Relaxed structures: LiCrF4

In LiCrF4, a fraction x of the Li atoms was replaced by Na. Every composition used one cell of 12 atoms with 2 of these sites, and the atoms and the lattice relaxed.

LiCrF4 (P2/m), spin-polarized, relaxed in PBEsol:
{"group": "P2/m", "cell": {"a": 4.656, "b": 2.972, "c": 4.668, "beta": 94.36}, "sites": [["Cr", "1a", 0, 0, 0], ["F", "2m", 0.2927, 0, 0.2977], ["F", "2n", 0.1838, 0.5, 0.821], ["Li", "1h", 0.5, 0.5, 0.5]]}

NaCrF4 (P2/m), spin-polarized, relaxed in PBEsol:
{"group": "P2/m", "cell": {"a": 5.012, "b": 3.053, "c": 5.016, "beta": 92.93}, "sites": [["Cr", "1a", 0, 0, 0], ["F", "2m", 0.2691, 0, 0.2696], ["F", "2n", 0.1687, 0.5, 0.832], ["Na", "1h", 0.5, 0.5, 0.5]]}
